Relaxed structures: CuAlSe2

The amount of C in CuAlSe2 was varied, by putting it in place of one Se atom in cells of 64, 40 and 16 atoms. In each cell the atoms and the lattice relaxed.

C substituting for Se in CuAlSe2 (I-42d), 3.12% C, spin-polarized, relaxed in r2SCAN (our DFT code):
{"group": "C2", "cell": {"a": 24.521, "b": 11.196, "c": 11.086, "beta": 116.61}, "sites": [["Al", "4c", 0.0542, 0.8259, 0.161], ["Al", "4c", 0.0608, 0.8132, 0.6901], ["Al", "4c", 0.0618, 0.3113, 0.6887], ["Al", "4c", 0.0628, 0.3136, 0.187], ["Al", "4c", 0.1846, 0.0627, 0.8155], ["Al", "4c", 0.186, 0.0627, 0.3116], ["Al", "4c", 0.187, 0.5636, 0.8118], ["Al", "4c", 0.1876, 0.5656, 0.3098], ["C", "2a", 0, 0.9107, 0], ["Cu", "4c", 0.0416, 0.0373, 0.9572], ["Cu", "4c", 0.0624, 0.0627, 0.4333], ["Cu", "4c", 0.0628, 0.5649, 0.4375], ["Cu", "4c", 0.063, 0.5653, 0.9368], ["Cu", "4c", 0.1864, 0.8146, 0.0583], ["Cu", "4c", 0.1865, 0.8155, 0.5593], ["Cu", "4c", 0.1867, 0.3118, 0.0648], ["Cu", "4c", 0.1876, 0.3131, 0.5633], ["Se", "2a", 0, 0.4385, 0], ["Se", "2b", 0, 0.4363, 0.5], ["Se", "2b", 0, 0.9373, 0.5], ["Se", "4c", 0.0009, 0.1864, 0.7569], ["Se", "4c", 0.0018, 0.6904, 0.2484], ["Se", "4c", 0.1186, 0.9426, 0.8792], ["Se", "4c", 0.1223, 0.1838, 0.121], ["Se", "4c", 0.1229, 0.9347, 0.3665], ["Se", "4c", 0.1243, 0.1868, 0.6252], ["Se", "4c", 0.1245, 0.6903, 0.1247], ["Se", "4c", 0.1246, 0.6907, 0.6273], ["Se", "4c", 0.1249, 0.4371, 0.8744], ["Se", "4c", 0.1257, 0.4385, 0.3738], ["Se", "4c", 0.2483, 0.9396, 0.7509], ["Se", "4c", 0.2498, 0.1869, 0.499], ["Se", "4c", 0.2498, 0.1877, 0.0006], ["Se", "4c", 0.2499, 0.9395, 0.2493]]}

C substituting for Se in CuAlSe2 (I-42d), 3.12% C, spin-polarized, relaxed in PBEsol (our DFT code):
{"group": "C2", "cell": {"a": 24.429, "b": 11.115, "c": 11.004, "beta": 116.45}, "sites": [["Al", "4c", 0.0543, 0.8269, 0.1613], ["Al", "4c", 0.0604, 0.8132, 0.6903], ["Al", "4c", 0.0618, 0.311, 0.6888], ["Al", "4c", 0.0627, 0.3135, 0.1867], ["Al", "4c", 0.1844, 0.0628, 0.8162], ["Al", "4c", 0.186, 0.0626, 0.3117], ["Al", "4c", 0.1869, 0.5636, 0.8119], ["Al", "4c", 0.1877, 0.5655, 0.3097], ["C", "2a", 0, 0.9131, 0], ["Cu", "4c", 0.0421, 0.0389, 0.9571], ["Cu", "4c", 0.0623, 0.0629, 0.4328], ["Cu", "4c", 0.0631, 0.5656, 0.9367], ["Cu", "4c", 0.0631, 0.5645, 0.4383], ["Cu", "4c", 0.1861, 0.8155, 0.0575], ["Cu", "4c", 0.1864, 0.311, 0.065], ["Cu", "4c", 0.1868, 0.8155, 0.5602], ["Cu", "4c", 0.1877, 0.3128, 0.5637], ["Se", "2a", 0, 0.4412, 0], ["Se", "2b", 0, 0.4388, 0.5], ["Se", "2b", 0, 0.9399, 0.5], ["Se", "4c", 0.0012, 0.1831, 0.7581], ["Se", "4c", 0.0024, 0.6876, 0.2487], ["Se", "4c", 0.1176, 0.9434, 0.8824], ["Se", "4c", 0.1219, 0.1827, 0.1179], ["Se", "4c", 0.123, 0.9342, 0.3694], ["Se", "4c", 0.1243, 0.1864, 0.6225], ["Se", "4c", 0.1245, 0.6906, 0.1225], ["Se", "4c", 0.1245, 0.6911, 0.6252], ["Se", "4c", 0.1249, 0.4368, 0.8771], ["Se", "4c", 0.1258, 0.438, 0.3765], ["Se", "4c", 0.2483, 0.937, 0.7517], ["Se", "4c", 0.2498, 0.1892, 0.499], ["Se", "4c", 0.2498, 0.937, 0.2489], ["Se", "4c", 0.25, 0.1906, 0.0008]]}

C substituting for Se in CuAlSe2 (I-42d), 5% C, relaxed in r2SCAN (our DFT code):
40
Lattice="2.7238 -8.3965 5.4444 -2.7773 8.3984 5.4744 -8.226 -2.8004 -5.4194" pbc="T T T"
Al -5.492 -2.794 -2.748
Cu -8.256 0.026 -2.693
Se -4.123 -4.176 -1.347
Se -6.858 -1.411 -1.335
Al -8.112 2.951 -0.178
Cu -5.544 -5.558 0.054
Al -8.185 -2.787 0.103
Al -2.745 -2.798 0.052
Cu -5.469 -0.018 0.086
Se -6.895 1.451 1.345
Se -4.131 -6.959 1.413
Se -1.441 -4.226 1.44
Se -1.39 1.404 1.356
Se -9.595 4.17 1.36
Se -4.136 -1.456 1.477
Se -6.771 -4.143 1.561
Cu -0.032 -2.757 2.709
Al -8.231 0.053 2.746
Cu -5.489 2.843 2.715
Al -2.742 0.007 2.761
Al -2.951 -5.453 2.939
Cu -5.125 -3.06 3.269
Se -1.437 -7 4.076
C -4.155 -4.489 4.114
Se 1.354 -4.195 4.09
Se -6.83 -1.362 4.101
Se -4.133 1.433 4.105
Se -1.429 4.23 4.086
Se -4.163 6.998 4.12
Se -1.394 -1.399 4.173
Cu -3.163 -3.087 4.98
Al -0.061 -5.608 5.423
Cu -8.23 -2.764 5.474
Al -5.522 0.061 5.521
Cu -2.788 2.852 5.506
Se -1.516 -4.129 6.668
Se -4.141 -1.444 6.763
Se -1.387 1.415 6.84
Al -0.088 -2.789 8.15
Cu -2.823 -0.002 8.173

C substituting for Se in CuAlSe2 (I-42d), 5% C, relaxed in PBEsol (our DFT code):
40
Lattice="2.7088 -8.3259 5.4298 -2.7601 8.3292 5.461 -8.1761 -2.777 -5.4073" pbc="T T T"
Al -5.459 -2.769 -2.744
Cu -8.206 0.03 -2.687
Se -6.829 -6.908 -1.321
Se -4.098 -4.17 -1.344
Se -6.818 -1.368 -1.332
Al -8.068 2.945 -0.188
Cu -5.506 -5.506 0.063
Al -8.129 -2.77 0.107
Al -2.726 -2.777 0.052
Cu -5.437 -0.021 0.091
Se -6.835 1.445 1.333
Se -4.122 -6.897 1.413
Se -1.403 -4.199 1.437
Se -1.352 1.39 1.351
Se -9.568 4.131 1.361
Se -4.142 -1.454 1.479
Se -6.693 -4.1 1.568
Cu -0.036 -2.738 2.711
Al -8.178 0.054 2.742
Cu -5.46 2.828 2.696
Al -2.725 0.002 2.753
Al -2.931 -5.396 2.946
Cu -5.094 -3.009 3.239
Se -1.426 -6.98 4.059
C -4.128 -4.416 4.104
Se -6.781 -1.384 4.085
Se -4.11 1.453 4.085
Se -1.421 4.168 4.082
Se -4.135 6.967 4.109
Se -1.389 -1.421 4.169
Cu -3.128 -3.036 4.972
Al -0.065 -5.566 5.409
Cu -8.178 -2.742 5.458
Al -5.485 0.06 5.504
Cu -2.77 2.819 5.492
Se -1.538 -4.085 6.639
Se -4.082 -1.445 6.729
Se -1.404 1.401 6.826
Al -0.085 -2.769 8.122
Cu -2.806 -0.015 8.14

C substituting for Se in CuAlSe2 (I-42d), 12.5% C, spin-polarized, relaxed in r2SCAN (our DFT code):
16
Lattice="2.5688 2.8294 5.3068 -2.7589 -2.802 5.389 5.3504 -5.6538 -0.1107" pbc="T T T"
Se 3.923 -4.251 1.299
Se 1.352 -1.433 1.331
Al 2.4 -5.47 2.752
Cu 0.44 -3.076 2.993
Se 3.963 -7.028 3.858
Se 6.618 -4.186 3.888
C 1.238 -4.51 3.992
Se 3.909 -1.366 4.016
Cu 2.257 -3.101 4.79
Al 0.088 -5.462 5.234
Cu 2.63 -8.364 5.336
Al 5.245 -5.589 5.264
Se 3.728 -4.152 6.473
Se 1.354 -1.343 6.723
Cu 2.488 -5.545 7.962
Al -0.114 -2.733 8.016

C substituting for Se in CuAlSe2 (I-42d), 12.5% C, spin-polarized, relaxed in PBEsol (our DFT code):
16
Lattice="2.561 2.7914 5.2899 -2.7408 -2.7888 5.3801 5.3058 -5.5844 -0.0932" pbc="T T T"
Se 3.931 -4.21 1.297
Se 1.321 -1.449 1.338
Al 2.38 -5.395 2.751
Cu 0.391 -3.02 3.011
Se 6.577 -4.114 3.884
Se -1.372 -1.412 3.935
C 1.233 -4.431 3.99
Se 3.879 -1.393 4.029
Cu 2.169 -3.027 4.883
Al 0.098 -5.414 5.214
Al 5.207 -5.541 5.252
Cu -2.671 -2.714 5.432
Se 3.685 -4.11 6.471
Se 1.382 -1.355 6.691
Cu 2.472 -5.49 7.951
Al -0.098 -2.74 7.995

C substituting for Se in CuAlSe2 (I-42d), 12.5% C, spin-polarized, relaxed in LDA (GPAW):
16
Lattice="2.536 2.7632 5.2442 -2.7177 -2.7633 5.3369 5.2559 -5.5289 -0.0928" pbc="T T T"
Se 3.899 -4.173 1.285
Se 1.305 -1.441 1.329
Al 2.356 -5.345 2.726
Cu 0.379 -2.982 2.986
Se 6.513 -4.069 3.848
Se -1.36 -1.411 3.901
C 1.223 -4.382 3.958
Se 3.841 -1.387 3.997
Cu 2.143 -2.984 4.852
Al 5.157 -5.488 5.206
Al 0.097 -5.364 5.172
Cu -2.647 -2.695 5.389
Se 3.641 -4.07 6.414
Se 1.373 -1.343 6.635
Cu 2.445 -5.436 7.884
Al -0.099 -2.716 7.928
